Relaxed structures: ScBa2BiO6

The Sc and Bi atoms of ScBa2BiO6 were arranged in different patterns on the sites that they share. All patterns used one cell of 20 atoms with 4 of these sites, and the atoms and the lattice relaxed.

ScBa2BiO6 (P4/mmm), P4/mmm order with 33% unlike pairs, relaxed in PBEsol (Quantum ESPRESSO):
{"group": "P4/mmm", "cell": {"a": 4.204, "c": 8.369}, "sites": [["Ba", "2h", 0.5, 0.5, 0.273], ["Bi", "1a", 0, 0, 0], ["O", "2e", 0, 0.5, 0.5], ["O", "2f", 0, 0.5, 0], ["O", "2g", 0, 0, 0.2478], ["Sc", "1b", 0, 0, 0.5]]}

ScBa2BiO6 (Fm-3m), P4/mmm order with 100% unlike pairs, relaxed in PBEsol (Quantum ESPRESSO):
{"group": "Fm-3m", "cell": {"a": 8.357}, "sites": [["Ba", "8c", 0.25, 0.25, 0.25], ["Bi", "4a", 0, 0, 0], ["O", "24e", 0, 0, 0.2514], ["Sc", "4b", 0, 0, 0.5]]}
